Relaxed structures: CdHgTe2

In CdHgTe2, one Hg atom in 9 was replaced by Sb or Tl. All runs used one cell of 36 atoms, in which the atoms and the lattice relaxed.

CdHgTe2 (P3m1), relaxed in r2SCAN+D3(BJ)-ATM (our DFT code):
{"group": "P3m1", "cell": {"a": 4.614, "c": 7.57}, "sites": [["Cd", "1c", "2/3", "1/3", 0.4993], ["Hg", "1a", 0, 0, 0.001], ["Te", "1a", 0, 0, 0.3759], ["Te", "1c", "2/3", "1/3", 0.8739]]}

CdHgTe2 (P3m1), relaxed in LDA (CP2K):
{"group": "P3m1", "cell": {"a": 4.565, "c": 7.494}, "sites": [["Cd", "1a", 0, 0, 0.5], ["Hg", "1b", "1/3", "2/3", 0.0008], ["Te", "1a", 0, 0, 0.8739], ["Te", "1b", "1/3", "2/3", 0.3753]]}

Sb substituting for Hg in CdHgTe2 (P3m1), 1 in 9, relaxed in r2SCAN (our DFT code):
{"group": "R3m", "cell": {"a": 13.987, "c": 22.975}, "sites": [["Cd", "9b", 0.1088, 0.5544, 0.7816], ["Cd", "9b", 0.1103, 0.2206, 0.7759], ["Cd", "9b", 0.1107, 0.2214, 0.4439], ["Hg", "3a", 0, 0, 0.2763], ["Hg", "3a", 0, 0, 0.6108], ["Hg", "18c", 0.0051, 0.3358, 0.2756], ["Sb", "3a", 0, 0, 0.9582], ["Te", "3a", 0, 0, 0.1517], ["Te", "3a", 0, 0, 0.4856], ["Te", "3a", 0, 0, 0.8148], ["Te", "9b", 0.097, 0.5485, 0.657], ["Te", "9b", 0.1107, 0.2214, 0.3191], ["Te", "9b", 0.111, 0.5555, 0.3184], ["Te", "18c", 0.0021, 0.335, 0.4852]]}

Sb substituting for Hg in CdHgTe2 (P3m1), 1 in 9, relaxed in PBEsol (our DFT code):
{"group": "R3m", "cell": {"a": 13.866, "c": 22.672}, "sites": [["Cd", "9b", 0.1088, 0.5544, 0.4425], ["Cd", "9b", 0.1099, 0.555, 0.782], ["Cd", "9b", 0.1104, 0.2207, 0.4443], ["Hg", "3a", 0, 0, 0.2781], ["Hg", "3a", 0, 0, 0.6122], ["Hg", "18c", 0.0037, 0.3347, 0.2765], ["Sb", "3a", 0, 0, 0.9487], ["Te", "3a", 0, 0, 0.1528], ["Te", "3a", 0, 0, 0.4864], ["Te", "3a", 0, 0, 0.8119], ["Te", "9b", 0.1004, 0.5502, 0.6567], ["Te", "9b", 0.1104, 0.5552, 0.3182], ["Te", "9b", 0.1108, 0.2217, 0.3193], ["Te", "18c", 0.0017, 0.3342, 0.4853]]}

Sb substituting for Hg in CdHgTe2 (P3m1), 1 in 9, relaxed in r2SCAN+D3(BJ)-ATM (our DFT code):
{"group": "R3m", "cell": {"a": 13.918, "c": 22.853}, "sites": [["Cd", "9b", 0.1084, 0.5542, 0.7812], ["Cd", "9b", 0.11, 0.2199, 0.7765], ["Cd", "9b", 0.1106, 0.2212, 0.4436], ["Hg", "3a", 0, 0, 0.2752], ["Hg", "3a", 0, 0, 0.6107], ["Hg", "18c", 0.0057, 0.3364, 0.2755], ["Sb", "3a", 0, 0, 0.9598], ["Te", "3a", 0, 0, 0.1507], ["Te", "3a", 0, 0, 0.4856], ["Te", "3a", 0, 0, 0.8169], ["Te", "9b", 0.0953, 0.5477, 0.6568], ["Te", "9b", 0.1105, 0.2211, 0.3189], ["Te", "9b", 0.111, 0.222, 0.6523], ["Te", "18c", 0.0023, 0.3349, 0.4851]]}

Sb substituting for Hg in CdHgTe2 (P3m1), 1 in 9, relaxed in LDA (CP2K):
{"group": "R3m", "cell": {"a": 13.777, "c": 22.546}, "sites": [["Cd", "9b", 0.1078, 0.5539, 0.7805], ["Cd", "9b", 0.1099, 0.2198, 0.7776], ["Cd", "9b", 0.1106, 0.2212, 0.4431], ["Hg", "3a", 0, 0, 0.2739], ["Hg", "3a", 0, 0, 0.6101], ["Hg", "18c", 0.0064, 0.3372, 0.2758], ["Sb", "3a", 0, 0, 0.961], ["Te", "3a", 0, 0, 0.1492], ["Te", "3a", 0, 0, 0.4852], ["Te", "3a", 0, 0, 0.8199], ["Te", "9b", 0.0927, 0.5464, 0.6562], ["Te", "9b", 0.1103, 0.2207, 0.3183], ["Te", "9b", 0.1105, 0.221, 0.653], ["Te", "18c", 0.0022, 0.3344, 0.4851]]}

Tl substituting for Hg in CdHgTe2 (P3m1), 1 in 9, spin-polarized, relaxed in r2SCAN (our DFT code):
{"group": "R3m", "cell": {"a": 13.987, "c": 22.879}, "sites": [["Cd", "9b", 0.109, 0.5545, 0.4434], ["Cd", "9b", 0.1092, 0.5546, 0.7802], ["Cd", "9b", 0.1109, 0.2217, 0.4444], ["Hg", "3a", 0, 0, 0.2769], ["Hg", "3a", 0, 0, 0.6109], ["Hg", "18c", 0.0026, 0.3341, 0.2774], ["Te", "3a", 0, 0, 0.1518], ["Te", "3a", 0, 0, 0.4857], ["Te", "3a", 0, 0, 0.8128], ["Te", "9b", 0.0985, 0.5493, 0.6557], ["Te", "9b", 0.1107, 0.2215, 0.3195], ["Te", "9b", 0.1109, 0.5555, 0.3188], ["Te", "18c", 0.0013, 0.3339, 0.486], ["Tl", "3a", 0, 0, 0.9455]]}

Tl substituting for Hg in CdHgTe2 (P3m1), 1 in 9, spin-polarized, relaxed in PBEsol (our DFT code):
{"group": "R3m", "cell": {"a": 13.848, "c": 22.639}, "sites": [["Cd", "9b", 0.1091, 0.5545, 0.4436], ["Cd", "9b", 0.1094, 0.5547, 0.7801], ["Cd", "9b", 0.1108, 0.2217, 0.4442], ["Hg", "3a", 0, 0, 0.277], ["Hg", "3a", 0, 0, 0.6107], ["Hg", "18c", 0.0027, 0.3344, 0.2773], ["Te", "3a", 0, 0, 0.1518], ["Te", "3a", 0, 0, 0.4856], ["Te", "3a", 0, 0, 0.8134], ["Te", "9b", 0.0984, 0.5492, 0.6556], ["Te", "9b", 0.1108, 0.2215, 0.3194], ["Te", "9b", 0.1111, 0.2221, 0.6523], ["Te", "18c", 0.0012, 0.3338, 0.486], ["Tl", "3a", 0, 0, 0.9461]]}

Tl substituting for Hg in CdHgTe2 (P3m1), 1 in 9, spin-polarized, relaxed in r2SCAN+D3(BJ)-ATM (our DFT code):
{"group": "R3m", "cell": {"a": 13.916, "c": 22.772}, "sites": [["Cd", "9b", 0.1091, 0.5546, 0.4436], ["Cd", "9b", 0.1092, 0.5546, 0.7801], ["Cd", "9b", 0.1108, 0.2216, 0.4442], ["Hg", "3a", 0, 0, 0.2767], ["Hg", "3a", 0, 0, 0.6108], ["Hg", "18c", 0.0028, 0.3343, 0.2773], ["Te", "3a", 0, 0, 0.1517], ["Te", "3a", 0, 0, 0.4857], ["Te", "3a", 0, 0, 0.8133], ["Te", "9b", 0.0983, 0.5492, 0.6557], ["Te", "9b", 0.1107, 0.2214, 0.3195], ["Te", "9b", 0.1111, 0.5555, 0.319], ["Te", "18c", 0.0013, 0.3338, 0.486], ["Tl", "3a", 0, 0, 0.946]]}

Tl substituting for Hg in CdHgTe2 (P3m1), 1 in 9, spin-polarized, relaxed in LDA (CP2K):
{"group": "R3m", "cell": {"a": 13.758, "c": 22.533}, "sites": [["Cd", "9b", 0.109, 0.5545, 0.4435], ["Cd", "9b", 0.1094, 0.5547, 0.78], ["Cd", "9b", 0.1108, 0.2217, 0.444], ["Hg", "3a", 0, 0, 0.277], ["Hg", "3a", 0, 0, 0.6106], ["Hg", "18c", 0.0025, 0.3343, 0.2773], ["Te", "3a", 0, 0, 0.1521], ["Te", "3a", 0, 0, 0.4857], ["Te", "3a", 0, 0, 0.8135], ["Te", "9b", 0.0989, 0.5495, 0.6557], ["Te", "9b", 0.1108, 0.2216, 0.3195], ["Te", "9b", 0.1111, 0.2221, 0.6523], ["Te", "18c", 0.0013, 0.3338, 0.4861], ["Tl", "3a", 0, 0, 0.9458]]}
